Relaxed structures: ZnSnO3

In ZnSnO3, every Sn atom was replaced by Si or Hf. Each began in the structure of ZnSnO3, and the atoms and the lattice relaxed within its symmetry.

ZnSnO3 (R3c), relaxed in PBEsol+U (Quantum ESPRESSO):
{"group": "R3c", "cell": {"a": 5.285, "c": 14.026}, "sites": [["O", "18b", 0.0362, 0.3596, 0.2863], ["Sn", "6a", 0, 0, 0.2182], ["Zn", "6a", 0, 0, 0.0012]]}

ZnSnO3 (R3c), relaxed in SCAN+rVV10 (VASP):
{"group": "R3c", "cell": {"a": 5.264, "c": 13.979}, "sites": [["O", "18b", 0.011, 0.3088, 0.3798], ["Sn", "6a", 0, 0, 0.2825], ["Zn", "6a", 0, 0, 0.4998]]}

ZnSiO3 (R3c), relaxed in PBEsol+U (Quantum ESPRESSO):
{"group": "R3c", "cell": {"a": 4.859, "c": 12.385}, "sites": [["O", "18b", 0.0039, 0.4021, 0.0394], ["Si", "6a", 0, 0, 0.2847], ["Zn", "6a", 0, 0, 0.0189]]}

ZnSiO3 (R3c), relaxed in r2SCAN+D3(BJ) (our DFT code):
{"group": "R3c", "cell": {"a": 4.832, "c": 12.304}, "sites": [["O", "18b", 0.0034, 0.4023, 0.0389], ["Si", "6a", 0, 0, 0.2846], ["Zn", "6a", 0, 0, 0.0204]]}

ZnHfO3 (R3c), relaxed in PBEsol+U (Quantum ESPRESSO):
{"group": "R3c", "cell": {"a": 5.279, "c": 14.31}, "sites": [["Hf", "6a", 0, 0, 0.2831], ["O", "18b", 0.0142, 0.313, 0.3794], ["Zn", "6a", 0, 0, 0.0003]]}

ZnHfO3 (R3c), relaxed in SCAN+rVV10 (VASP):
{"group": "R3c", "cell": {"a": 5.251, "c": 14.209}, "sites": [["Hf", "6a", 0, 0, 0.2822], ["O", "18b", 0.0148, 0.3136, 0.3796], ["Zn", "6a", 0, 0, 0.0007]]}

ZnHfO3 (R3c), relaxed in r2SCAN+D3(BJ) (our DFT code):
{"group": "R3c", "cell": {"a": 5.27, "c": 14.275}, "sites": [["Hf", "6a", 0, 0, 0.2824], ["O", "18b", 0.012, 0.3124, 0.3796], ["Zn", "6a", 0, 0, 0.0005]]}

ZnHfO3 (R3c), relaxed in B1WC (VASP):
{"group": "R3c", "cell": {"a": 5.244, "c": 14.197}, "sites": [["Hf", "6a", 0, 0, 0.283], ["O", "18b", 0.0145, 0.3129, 0.3794], ["Zn", "6a", 0, 0, 0.0005]]}
